Magnetic moments of CaMn3Sn4O12 (Im-3)

The starting structure is that of CaCu3Sn4O12 (Im-3), with Cu replaced by Mn.

Method
VASP relaxed the atoms and the lattice in PBE+U, with PBE PAW potentials (O, Ca_pv, Mn_pv, Sn_d), a 520 eV cutoff, Gaussian smearing of 0.05 eV, U = 3.9 eV on Mn d and 4×4×4 k-points along the computed cell's own vectors. r2SCAN was run once at that geometry, with no U, from the same starting spins. The spins are collinear and spin–orbit coupling is left out, so no moment has an orbital part. An atom's moment is the part within a sphere round it, so the atoms' moments needn't add up to the cell's. In a test, such moments on V to Ni lay typically 0.2 to 0.4 μB from measured ordered moments. In a test, a search of spin orders like the one below ended with antiparallel spins for three in four known antiferromagnets, and with parallel ones for seven in eight ferromagnets.

Computing times, on virtual CPUs of a shared server
Method | k-points | Work | Runs | Total CPU time
PBE+U (VASP) | 4×4×4 | 1 cell of 20 atoms, relaxed | 4 | 69 min
r2SCAN (VASP) | 4×4×4 | 1 cell of 20 atoms, fixed geometry | 1 | 59 min
A total includes any relaxation, mostly from another method's geometry, and further runs for band edges, spin states, other properties or references, whose cells and meshes can differ.

A machine-learned potential finds that the relaxed structure, once disturbed, distorts and gains about 7 meV per atom or more. The PBE+U formation energy is against the pure elements, each relaxed by the same method but with no U on Mn. It includes the fitted corrections of Wang et al. (2021) that the Materials Project uses: −0.687 eV for each O and −1.668 eV for each Mn. In a test on known compounds, such values lay typically 0.05 eV per atom from measured enthalpies, and over 0.18 in one case of ten. It doesn't show whether the crystal is stable against other compounds.

Results
Net spin moment of the 20-atom cell: PBE+U gives 5.00 μB, r2SCAN gives 5.00 μB
Formation energy: PBE+U gives −2.163 eV/atom
Volume: PBE+U gives 12.38 Å³ per atom

In PBE+U the state given has antiparallel spins that don't cancel, and a gap at the computed k-points. Its spins started with sizes of 5 μB on Mn. The crystal was first relaxed from a start with parallel spins, and one other pattern of signs was then tried at that geometry. That lay 2 meV per atom of Mn below the first state, so it was relaxed in its turn and is the one given. The first had parallel spins, with a net moment of 15.00 μB for this cell. So small a difference leaves the true order open. The relaxation kept the symmetry of the atoms and their starting spins. Any distortions of under 0.02 Å were then averaged out.

Structure
The crystal is cubic (Im-3). Its 20-atom cell in POSCAR format:
CaMn3Sn4O12
1.0
-3.9559 3.9559 3.9559
3.9559 -3.9559 3.9559
3.9559 3.9559 -3.9559
O Ca Mn Sn
12 1 3 4
Direct
0.3004 0.1178 0.8174
0.6996 0.8822 0.1826
0.6996 0.517 0.8174
0.483 0.1826 0.3004
0.1826 0.3004 0.483
0.8174 0.3004 0.1178
0.8822 0.1826 0.6996
0.8174 0.6996 0.517
0.3004 0.483 0.1826
0.517 0.8174 0.6996
0.1826 0.6996 0.8822
0.1178 0.8174 0.3004
0 0 0
0.5 0 0.5
0.5 0.5 0
0 0.5 0.5
0.5 0.5 0.5
0.5 0 0
0 0.5 0
0 0 0.5

Spin moments in μB, in the same order of atoms:
PBE+U: 0.02 0.02 0.02 0.01 0.00 0.00 0.01 0.00 0.02 0.01 0.00 0.01 0.00 4.62 4.62 −4.62 0.00 0.00 0.00 0.00
r2SCAN: 0.03 0.03 0.03 0.02 −0.01 −0.01 0.02 −0.01 0.03 0.02 −0.01 0.02 0.00 4.54 4.54 −4.54 0.01 0.01 0.01 0.01